Relaxed structures: SiO2

One point defect at a time was put into SiO2: O vacancy (site 2 of 8); O vacancy (site 8 of 8). The perfect cell has 24 atoms. Its lattice was held, and the atoms relaxed.

A neutral O vacancy (site 2 of 8) in SiO2 (P1), 24-atom cell, relaxed in PBE:
23
Lattice="3.0947 -3.5058 -6.0691 3.4262 -3.4481 6.0507 -3.397 -6.9895 -0.0198" pbc="T T T"
Si 2.226 -3.742 -4.414
O 3.467 -4.423 -3.556
Si -1.309 -8.404 -3.219
O 2.234 -7.718 -2.445
O -0.203 -8.589 -1.998
O 0.281 -5.952 -2.049
Si 0.885 -7.423 -1.605
O 1.243 -7.393 -0.024
O 6.106 -7.15 0.034
O -0.644 -8.429 1.453
Si 0.69 -7.494 1.503
O 4.344 -8.211 1.713
O 2.7 -10.57 1.895
O 1.022 -3.46 1.933
O 0.3 -6.021 2.069
Si 3.166 -9.071 2.481
O 1.841 -8.122 2.472
Si 1.595 -2.01 2.462
Si 0.524 -4.673 2.934
O 4.144 -4.332 3.642
O 2.303 -2.326 3.922
O 1.639 -4.887 4.118
Si 2.821 -3.801 4.477

A neutral O vacancy (site 8 of 8) in SiO2 (P1), 24-atom cell, relaxed in PBE:
23
Lattice="3.0947 -3.5058 -6.0691 3.4262 -3.4481 6.0507 -3.397 -6.9895 -0.0198" pbc="T T T"
Si 2.196 -4.081 -4.491
O 3.358 -4.714 -3.534
Si -1.321 -8.252 -3.139
O 2.337 -7.544 -2.409
O -0.101 -8.507 -2.077
O 0.263 -5.873 -2.11
Si 0.929 -7.31 -1.63
O 1.132 -7.321 -0.025
O 6.207 -7.374 0.051
O 4.305 -8.488 1.493
Si 0.628 -7.387 1.528
O -0.673 -8.396 1.622
O 2.554 -10.498 1.874
O 0.303 -5.841 1.997
O 5.169 -6.073 2.128
Si 3.089 -9.04 2.427
O 1.86 -7.97 2.44
Si 1.578 -2.197 2.55
Si 0.62 -4.497 2.899
O 0.809 -11.187 3.732
O 1.705 -4.942 4.068
O 2.275 -2.357 4.056
Si 2.833 -3.841 4.528
